Computed properties of Ni3AgIn2Bi (Cm)

This crystal was derived from Ni3AgSn2Bi (Cm; itself made from Ni3Sn4 by substitution) by replacing Sn by In.

Structure relaxed by r2SCAN in the program VASP. Relaxed separately: PBEsol (VASP) and the machine-learned potential MACE-MPA-0.

Computing times, on virtual CPUs of a shared Intel Xeon server
Method | k-points | One run
r2SCAN (VASP) | 9×9×8 | 5 min on 16 CPUs
PBEsol (VASP) | 9×9×8 | 2.5 min on 6 CPUs
MACE-MPA-0 | n/a | under 1 s on 1 CPU
One run is the wall time to compute the 7-atom cell from scratch, at fixed geometry with those k-points, plus any analysis of its bands, orbitals and charges, which differs between methods.

The properties listed below are for a state with no moment on Ni. The density of states is a broadened average over interpolated bands, and can be 20% or more from the value at the Fermi level itself.

Monoclinic, Cm (No. 8), with a = 12.223 Å, b = 4.192 Å, c = 5.183 Å, β = 109.9°
Ni 2a (0.9950, 0, 0.971), 2a (0.7868, 0, 0.683), 2a (0.2084, 0, 0.343)
Ag 2a (0.4245, 0, 0.658)
In 2a (0.8373, 0, 0.231), 2a (0.1831, 0, 0.827)
Bi 2a (0.5648, 0, 0.289)

Method | Formation energy (eV/atom) | Volume per atom (Å³) | Bulk modulus (GPa) | Density of states at E_F (states/eV per atom)
r2SCAN | 0.033 | 17.83 | n/a | 0.58
PBEsol | 0.001 | 17.42 | n/a | 0.59
MACE-MPA-0 | 0.012 | 18.47 | 78 | n/a

It has no band gap in r2SCAN, and the states at the Fermi level are mainly Ni d.

At 0 K, MACE-MPA-0 finds no imaginary vibration in a supercell of 56 atoms. In r2SCAN it is unstable against its elements.